Relaxed structures: Pt3PdSi4

In Pt3PdSi4, one Pt atom in 12 (site 2 of 3) was replaced by Fe or Ni. All runs used one cell of 32 atoms, in which the atoms and the lattice relaxed.

Fe substituting for Pt (site 2 of 3) in Pt3PdSi4 (Pm), 1 in 12, relaxed in PBEsol:
32
Lattice="-5.5119 0 5.9502 5.5399 0 5.9765 5.5259 7.077 0.0132" pbc="T T T"
Pt 2.778 1.766 1.844
Fe 2.744 5.308 1.826
Si 0.985 0.008 2.5
Si 1.071 3.601 2.454
Si 4.423 5.308 3.399
Si -0.968 1.771 3.471
Si 4.558 1.768 3.484
Pt 2.777 3.544 4.132
Pt 2.777 7.071 4.132
Pt 8.303 7.067 4.159
Pd -0.009 3.536 4.833
Pd 5.553 3.588 4.812
Pd 5.553 7.028 4.812
Si 1.796 1.766 5.475
Si 1.773 5.308 5.47
Si 7.438 5.308 5.628
Si -1.759 0.001 6.425
Si 3.767 3.538 6.438
Si -1.823 3.633 6.505
Si 9.229 6.983 6.531
Pt 0.025 1.731 7.1
Pt 5.551 1.807 7.113
Pt -0.025 5.308 7.114
Pt 5.552 5.308 7.11
Pt 2.792 1.772 7.807
Pt 2.766 5.308 7.797
Si 6.611 7.014 8.431
Si 0.999 3.53 8.464
Si 4.549 5.308 9.441
Pt 2.791 3.548 10.109
Pd 0.005 0.003 10.796
Si 1.81 1.772 11.438

Ni substituting for Pt (site 2 of 3) in Pt3PdSi4 (Pm), 1 in 12, relaxed in PBEsol:
32
Lattice="-5.5354 0 5.93 5.5485 0 5.9425 5.542 7.1163 0.0062" pbc="T T T"
Pt 2.78 1.823 1.825
Ni 2.744 5.337 1.844
Si 0.987 0.006 2.483
Si 1.017 3.586 2.461
Si 4.479 5.337 3.409
Si -0.988 1.774 3.461
Si 4.554 1.785 3.467
Pt 2.782 0.009 4.112
Pt 2.778 3.594 4.097
Pt 2.778 7.08 4.097
Pd 0.005 3.554 4.808
Pd 5.553 3.59 4.797
Pd 5.553 7.084 4.797
Si 1.802 1.786 5.438
Si 1.785 5.337 5.456
Si 7.421 5.337 5.547
Si -1.777 0.011 6.419
Si 3.765 3.547 6.425
Si -1.804 3.646 6.455
Si 9.28 7.029 6.467
Pt 0.015 1.757 7.064
Pt 5.557 1.801 7.07
Pt -0.038 5.337 7.077
Pt 5.579 5.337 7.077
Pt 2.786 1.735 7.762
Pt 2.769 5.337 7.758
Si 0.994 3.552 8.419
Si 6.565 7.088 8.403
Si 4.549 5.337 9.393
Pt 2.789 3.549 10.048
Pd 0.012 0.004 10.744
Si 1.808 1.773 11.374
